Crystal record: Ru5Ni4 (I4/mmm)

This crystal was built from Co5Ni4 (I4/mmm) by replacing Co by Ru.

The geometry is from r2SCAN (VASP, 450 eV cutoff) under symmetry constraints. Values from the machine-learned potential SevenNet-l3i5 follow a separate relaxation.

Computing times, on virtual CPUs of a shared Intel Xeon server
Method | k-points | One run
r2SCAN (VASP) | 10×10×10 | 3 min on 16 CPUs
OFR2 (VASP) | 10×10×10 | 2.2 min on 8 CPUs
SevenNet-l3i5 | n/a | under 1 s on 1 CPU
One run is the wall time to compute the 9-atom cell from scratch, at fixed geometry with those k-points, plus any analysis of its bands, orbitals and charges, which differs between methods.

The properties listed below are for a state with no moment on Ni. The density of states is a broadened average over interpolated bands, and can be 20% or more from the value at the Fermi level itself.

{"space_group": "I4/mmm (No. 139)", "abc_angstrom": [7.768, 7.768, 3.676], "angles": [90, 90, 90], "sites": [["Ru", "2a", 0, 0, 0], ["Ru", "8h", 0.3327, 0.3327, 0], ["Ni", "8i", 0, 0.3324, 0]]}

Formation energy (eV/atom): r2SCAN gives 0.145, SevenNet-l3i5 gives 0.118
Volume per atom (Å³): r2SCAN gives 12.32, SevenNet-l3i5 gives 12.59
Bulk modulus (GPa): SevenNet-l3i5 gives 277
Density of states at E_F (states/eV per atom): r2SCAN gives 1.11

It has no band gap in r2SCAN, and the states at the Fermi level are mainly Ru d and Ni d.

At 0 K, SevenNet-l3i5 finds a vibration that is very soft or unstable. In r2SCAN it is unstable against its elements.